Relaxed structures: Sn2Si4C3Ge3

In Sn2Si4C3Ge3, every Sn atom was replaced by Zr or Pb. Each began in the structure of Sn2Si4C3Ge3, and the atoms and the lattice relaxed within its symmetry.

Sn2Si4C3Ge3 (P3m1), unstable to distortion according to a learned potential, relaxed in LDA (GPAW):
{"group": "P3m1", "cell": {"a": 3.326, "c": 20.838}, "sites": [["C", "1a", 0, 0, 0.1412], ["C", "1a", 0, 0, 0.8259], ["C", "1c", "2/3", "1/3", 0.2594], ["Ge", "1a", 0, 0, 0.4011], ["Ge", "1c", "2/3", "1/3", 0.581], ["Ge", "1c", "2/3", "1/3", 0.9904], ["Si", "1a", 0, 0, 0.0506], ["Si", "1a", 0, 0, 0.2868], ["Si", "1c", "2/3", "1/3", 0.1686], ["Si", "1c", "2/3", "1/3", 0.4649], ["Sn", "1a", 0, 0, 0.7182], ["Sn", "1c", "2/3", "1/3", 0.8617]]}

Zr2Si4C3Ge3 (P3m1), unstable to distortion according to a learned potential, relaxed in rev-vdW-DF2 (Quantum ESPRESSO):
{"group": "P3m1", "cell": {"a": 3.365, "c": 20.125}, "sites": [["C", "1a", 0, 0, 0.1448], ["C", "1a", 0, 0, 0.8039], ["C", "1c", "2/3", "1/3", 0.2684], ["Ge", "1a", 0, 0, 0.4154], ["Ge", "1c", "2/3", "1/3", 0.5954], ["Ge", "1c", "2/3", "1/3", 0.9829], ["Si", "1a", 0, 0, 0.049], ["Si", "1a", 0, 0, 0.2962], ["Si", "1c", "2/3", "1/3", 0.1724], ["Si", "1c", "2/3", "1/3", 0.478], ["Zr", "1a", 0, 0, 0.6996], ["Zr", "1c", "2/3", "1/3", 0.844]]}

Zr2Si4C3Ge3 (P3m1), unstable to distortion according to a learned potential, relaxed in LDA (GPAW):
{"group": "P3m1", "cell": {"a": 3.31, "c": 19.958}, "sites": [["C", "1a", 0, 0, 0.1452], ["C", "1a", 0, 0, 0.8032], ["C", "1c", "2/3", "1/3", 0.2684], ["Ge", "1a", 0, 0, 0.415], ["Ge", "1c", "2/3", "1/3", 0.5967], ["Ge", "1c", "2/3", "1/3", 0.9812], ["Si", "1a", 0, 0, 0.0496], ["Si", "1a", 0, 0, 0.2957], ["Si", "1c", "2/3", "1/3", 0.1725], ["Si", "1c", "2/3", "1/3", 0.4794], ["Zr", "1a", 0, 0, 0.6997], ["Zr", "1c", "2/3", "1/3", 0.8434]]}

Pb2Si4C3Ge3 (P3m1), unstable to distortion according to a learned potential, relaxed in rev-vdW-DF2 (Quantum ESPRESSO):
{"group": "P3m1", "cell": {"a": 3.416, "c": 21.603}, "sites": [["C", "1a", 0, 0, 0.1448], ["C", "1a", 0, 0, 0.8245], ["C", "1c", "2/3", "1/3", 0.26], ["Ge", "1a", 0, 0, 0.3982], ["Ge", "1c", "2/3", "1/3", 0.5696], ["Ge", "1c", "2/3", "1/3", 0.9988], ["Pb", "1a", 0, 0, 0.7155], ["Pb", "1c", "2/3", "1/3", 0.8672], ["Si", "1a", 0, 0, 0.0561], ["Si", "1a", 0, 0, 0.287], ["Si", "1c", "2/3", "1/3", 0.1715], ["Si", "1c", "2/3", "1/3", 0.4568]]}

Pb2Si4C3Ge3 (P3m1), unstable to distortion according to a learned potential, relaxed in LDA (GPAW):
{"group": "P3m1", "cell": {"a": 3.365, "c": 21.189}, "sites": [["C", "1a", 0, 0, 0.1443], ["C", "1a", 0, 0, 0.8234], ["C", "1c", "2/3", "1/3", 0.2603], ["Ge", "1a", 0, 0, 0.3994], ["Ge", "1c", "2/3", "1/3", 0.574], ["Ge", "1c", "2/3", "1/3", 0.9962], ["Pb", "1a", 0, 0, 0.714], ["Pb", "1c", "2/3", "1/3", 0.8653], ["Si", "1a", 0, 0, 0.0549], ["Si", "1a", 0, 0, 0.287], ["Si", "1c", "2/3", "1/3", 0.1709], ["Si", "1c", "2/3", "1/3", 0.4602]]}
